Relaxed structures: AuCuSeS3

Films of AuCuSeS3 with (001) faces were cut to different thicknesses. Each has the bulk's composition, and bare surfaces. Indices refer to the conventional cell of the ordered crystal (P21/m). The in-plane lattice was held at the bulk's, and all atoms relaxed.

AuCuSeS3 (P21/m), relaxed in PBEsol:
{"group": "P2_1/m", "cell": {"a": 4.442, "b": 6.874, "c": 7.691, "beta": 96.07}, "sites": [["Au", "2a", 0, 0, 0], ["Cu", "2e", 0.4298, 0.25, 0.3536], ["S", "2e", 0.405, 0.75, 0.3618], ["S", "4f", 0.1105, 0.5109, 0.3082], ["Se", "2e", 0.3725, 0.75, 0.9273]]}

AuCuSeS3 (P21/m), relaxed in r2SCAN+rVV10:
{"group": "P2_1/m", "cell": {"a": 4.49, "b": 6.916, "c": 7.73, "beta": 96.2}, "sites": [["Au", "2a", 0, 0, 0], ["Cu", "2e", 0.431, 0.25, 0.3513], ["S", "2e", 0.4048, 0.75, 0.3621], ["S", "4f", 0.1152, 0.5133, 0.3078], ["Se", "2e", 0.3661, 0.75, 0.927]]}

The (001) surface of AuCuSeS3 (P21/m), 7.6 Å film, relaxed in HSE06:
12
Lattice="4.6907 0 0 0 6.9815 0 0 0 18.533" pbc="T T F"
S 2.285 5.236 6.456
S 1.045 3.648 6.875
S 1.045 6.825 6.875
Cu 2.267 1.745 7.081
Se 3.866 1.745 8.813
Au 0.859 0 9.267
Au 0.859 3.491 9.267
Se 2.542 5.236 9.72
Cu 4.141 5.236 11.452
S 0.672 0.157 11.658
S 0.672 3.334 11.658
S 4.123 1.745 12.077

The (001) surface of AuCuSeS3 (P21/m), 7.6 Å film, relaxed in PBEsol:
12
Lattice="4.4418 0 0 0 6.8739 0 0 0 18.533" pbc="T T F"
S 2.117 5.155 6.399
S 0.866 3.565 6.854
S 0.866 6.746 6.854
Cu 2.049 1.718 7.137
Se 3.515 1.718 8.913
Au 0.813 0 9.267
Au 0.813 3.437 9.267
Se 2.553 5.155 9.62
Cu 4.019 5.155 11.396
S 0.76 0.128 11.679
S 0.76 3.309 11.679
S 3.951 1.718 12.134

The (001) surface of AuCuSeS3 (P21/m), 7.6 Å film, relaxed in r2SCAN:
12
Lattice="4.6246 0 0 0 6.9356 0 0 0 18.533" pbc="T T F"
S 2.261 5.202 6.411
S 1.015 3.604 6.843
S 1.015 6.799 6.843
Cu 2.205 1.734 7.114
Se 3.744 1.734 8.844
Au 0.847 0 9.267
Au 0.847 3.468 9.267
Se 2.573 5.202 9.689
Cu 4.113 5.202 11.419
S 0.678 0.136 11.69
S 0.678 3.332 11.69
S 4.056 1.734 12.122

The (001) surface of AuCuSeS3 (P21/m), 7.6 Å film, relaxed in r2SCAN+rVV10:
12
Lattice="4.4911 0 0 0 6.9153 0 0 0 18.533" pbc="T T F"
S 2.156 5.186 6.384
S 0.917 3.591 6.841
S 0.917 6.782 6.841
Cu 2.114 1.729 7.105
Se 3.584 1.729 8.887
Au 0.822 0 9.267
Au 0.822 3.458 9.267
Se 2.551 5.186 9.646
Cu 4.021 5.186 11.428
S 0.727 0.133 11.692
S 0.727 3.324 11.692
S 3.979 1.729 12.149

The (001) surface of AuCuSeS3 (P21/m), 15.3 Å film, relaxed in HSE06:
24
Lattice="4.6907 0 0 0 6.9815 0 0 0 26.1807" pbc="T T F"
S 2.236 5.236 6.456
S 0.974 3.659 6.852
S 0.974 6.814 6.852
Cu 2.161 1.745 7.017
Se 3.763 1.745 8.738
Au 0.73 3.507 9.227
Au 0.73 6.965 9.227
Se 2.415 5.236 9.793
S 0.477 0.113 11.585
S 0.477 3.377 11.585
Cu 3.736 5.236 11.89
S 3.949 1.745 11.992
S 3.318 5.236 14.188
Cu 3.531 1.745 14.29
S 2.098 3.604 14.596
S 2.098 6.868 14.596
Se 0.161 1.745 16.387
Au 1.846 0.016 16.954
Au 1.846 3.474 16.954
Se 3.503 5.236 17.443
Cu 0.415 5.236 19.164
S 1.602 0.168 19.329
S 1.602 3.323 19.329
S 0.34 1.745 19.725

The (001) surface of AuCuSeS3 (P21/m), 15.3 Å film, relaxed in PBEsol:
24
Lattice="4.4418 0 0 0 6.8739 0 0 0 26.1807" pbc="T T F"
S 2.136 5.155 6.432
S 0.852 3.58 6.859
S 0.852 6.73 6.859
Cu 1.997 1.718 7.084
Se 3.454 1.718 8.857
Au 0.721 3.459 9.254
Au 0.721 6.851 9.254
Se 2.468 5.155 9.773
S 0.569 0.069 11.63
S 0.569 3.368 11.63
Cu 3.598 5.155 11.919
S 3.77 1.718 12.073
S 3.111 5.155 14.108
Cu 3.283 1.718 14.261
S 1.87 3.506 14.551
S 1.87 6.805 14.551
Se 4.413 1.718 16.408
Au 1.718 0.022 16.927
Au 1.718 3.415 16.927
Se 3.427 5.155 17.323
Cu 0.443 5.155 19.097
S 1.587 0.144 19.322
S 1.587 3.293 19.322
S 0.303 1.718 19.749

The (001) surface of AuCuSeS3 (P21/m), 15.3 Å film, relaxed in r2SCAN:
24
Lattice="4.6246 0 0 0 6.9356 0 0 0 26.1807" pbc="T T F"
S 2.248 5.202 6.418
S 0.975 3.616 6.824
S 0.975 6.787 6.824
Cu 2.131 1.734 7.052
Se 3.668 1.734 8.775
Au 0.742 3.486 9.229
Au 0.742 6.917 9.229
Se 2.473 5.202 9.786
S 0.504 0.089 11.61
S 0.504 3.379 11.61
Cu 3.723 5.202 11.887
S 3.9 1.734 12.053
S 3.264 5.202 14.127
Cu 3.441 1.734 14.294
S 2.036 3.557 14.57
S 2.036 6.847 14.57
Se 0.066 1.734 16.394
Au 1.797 0.019 16.952
Au 1.797 3.449 16.952
Se 3.496 5.202 17.406
Cu 0.408 5.202 19.129
S 1.564 0.148 19.356
S 1.564 3.319 19.356
S 0.292 1.734 19.763

The (001) surface of AuCuSeS3 (P21/m), 15.3 Å film, relaxed in r2SCAN+rVV10:
24
Lattice="4.4911 0 0 0 6.9153 0 0 0 26.1807" pbc="T T F"
S 2.164 5.186 6.399
S 0.894 3.604 6.824
S 0.894 6.769 6.824
Cu 2.055 1.729 7.039
Se 3.517 1.729 8.816
Au 0.727 3.477 9.233
Au 0.727 6.896 9.233
Se 2.462 5.186 9.759
S 0.55 0.086 11.617
S 0.55 3.371 11.617
Cu 3.629 5.186 11.895
S 3.811 1.729 12.07
S 3.147 5.186 14.111
Cu 3.328 1.729 14.286
S 1.916 3.544 14.564
S 1.916 6.829 14.564
Se 0.004 1.729 16.422
Au 1.739 0.019 16.948
Au 1.739 3.438 16.948
Se 3.44 5.186 17.364
Cu 0.412 5.186 19.142
S 1.572 0.147 19.356
S 1.572 3.311 19.356
S 0.302 1.729 19.782

The (001) surface of AuCuSeS3 (P21/m), 22.9 Å film, relaxed in HSE06:
36
Lattice="4.6907 0 0 0 6.9815 0 0 0 33.8284" pbc="T T F"
S 2.194 5.236 6.434
S 0.929 3.66 6.827
S 0.929 6.812 6.827
Cu 2.112 1.745 6.986
Se 3.717 1.745 8.704
Au 0.68 3.508 9.202
Au 0.68 6.964 9.202
Se 2.362 5.236 9.777
S 0.417 0.114 11.558
S 0.417 3.376 11.558
Cu 3.682 5.236 11.881
S 3.883 1.745 11.953
Cu 3.438 1.745 14.232
S 3.26 5.236 14.179
S 2.028 3.609 14.571
S 2.028 6.863 14.571
Se 0.055 1.745 16.326
Au 1.717 0 16.914
Au 1.717 3.491 16.914
Se 3.379 5.236 17.502
S 1.406 0.118 19.257
S 1.406 3.373 19.257
S 0.174 1.745 19.65
Cu 4.687 5.236 19.597
Cu 4.443 1.745 21.948
S 4.242 5.236 21.875
S 3.017 3.605 22.271
S 3.017 6.867 22.271
Se 1.072 1.745 24.052
Au 2.755 0.017 24.627
Au 2.755 3.474 24.627
Se 4.408 5.236 25.124
Cu 1.322 5.236 26.842
S 2.506 0.169 27.001
S 2.506 3.322 27.001
S 1.24 1.745 27.394

The (001) surface of AuCuSeS3 (P21/m), 22.9 Å film, relaxed in PBEsol:
36
Lattice="4.4418 0 0 0 6.8739 0 0 0 33.8284" pbc="T T F"
S 2.042 5.155 6.423
S 0.76 3.581 6.853
S 0.76 6.73 6.853
Cu 1.904 1.718 7.084
Se 3.37 1.718 8.85
Au 0.637 3.461 9.248
Au 0.637 6.85 9.248
Se 2.386 5.155 9.773
S 0.493 0.07 11.623
S 0.493 3.367 11.623
Cu 3.527 5.155 11.92
S 3.692 1.718 12.059
S 3.077 5.155 14.119
Cu 3.218 1.718 14.242
S 1.825 3.512 14.555
S 1.825 6.799 14.555
Se 4.344 1.718 16.38
Au 1.626 0 16.914
Au 1.626 3.437 16.914
Se 3.35 5.155 17.448
S 1.427 0.075 19.274
S 1.427 3.362 19.274
Cu 0.034 5.155 19.586
S 0.175 1.718 19.71
S 4.002 5.155 21.77
Cu 4.168 1.718 21.908
S 2.759 3.507 22.206
S 2.759 6.804 22.206
Se 0.866 1.718 24.055
Au 2.615 0.024 24.58
Au 2.615 3.413 24.58
Se 4.324 5.155 24.978
Cu 1.348 5.155 26.744
S 2.493 0.144 26.975
S 2.493 3.293 26.975
S 1.211 1.718 27.406

The (001) surface of AuCuSeS3 (P21/m), 22.9 Å film, relaxed in r2SCAN:
36
Lattice="4.6246 0 0 0 6.9356 0 0 0 33.8284" pbc="T T F"
S 2.192 5.202 6.394
S 0.918 3.617 6.799
S 0.918 6.786 6.799
Cu 2.072 1.734 7.024
Se 3.612 1.734 8.743
Au 0.685 3.488 9.203
Au 0.685 6.916 9.203
Se 2.415 5.202 9.769
S 0.442 0.09 11.583
S 0.442 3.378 11.583
Cu 3.666 5.202 11.874
S 3.833 1.734 12.015
S 3.227 5.202 14.119
Cu 3.37 1.734 14.245
S 1.984 3.562 14.549
S 1.984 6.841 14.549
Se 4.609 1.734 16.342
Au 1.693 0 16.914
Au 1.693 3.468 16.914
Se 3.402 5.202 17.486
S 1.402 0.094 19.279
S 1.402 3.373 19.279
Cu 0.016 5.202 19.584
S 0.159 1.734 19.709
S 4.178 5.202 21.814
Cu 4.344 1.734 21.954
S 2.944 3.558 22.245
S 2.944 6.845 22.245
Se 0.971 1.734 24.059
Au 2.701 0.02 24.626
Au 2.701 3.448 24.626
Se 4.399 5.202 25.085
Cu 1.314 5.202 26.805
S 2.468 0.15 27.03
S 2.468 3.318 27.03
S 1.195 1.734 27.435

The (001) surface of AuCuSeS3 (P21/m), 22.9 Å film, relaxed in r2SCAN+rVV10:
36
Lattice="4.4911 0 0 0 6.9153 0 0 0 33.8284" pbc="T T F"
S 2.122 5.186 6.377
S 0.851 3.605 6.802
S 0.851 6.767 6.802
Cu 2.009 1.729 7.014
Se 3.477 1.729 8.788
Au 0.684 3.478 9.21
Au 0.684 6.895 9.21
Se 2.418 5.186 9.746
S 0.503 0.087 11.593
S 0.503 3.37 11.593
Cu 3.586 5.186 11.886
S 3.758 1.729 12.034
S 3.126 5.186 14.109
Cu 3.272 1.729 14.238
S 1.881 3.549 14.546
S 1.881 6.823 14.546
Se 4.424 1.729 16.371
Au 1.644 0 16.914
Au 1.644 3.458 16.914
Se 3.355 5.186 17.458
S 1.408 0.092 19.283
S 1.408 3.366 19.283
Cu 0.016 5.186 19.59
S 0.162 1.729 19.72
S 4.022 5.186 21.795
Cu 4.193 1.729 21.942
S 2.785 3.545 22.235
S 2.785 6.828 22.235
Se 0.87 1.729 24.083
Au 2.604 0.021 24.619
Au 2.604 3.437 24.619
Se 4.303 5.186 25.041
Cu 1.279 5.186 26.814
S 2.437 0.148 27.026
S 2.437 3.31 27.026
S 1.167 1.729 27.451
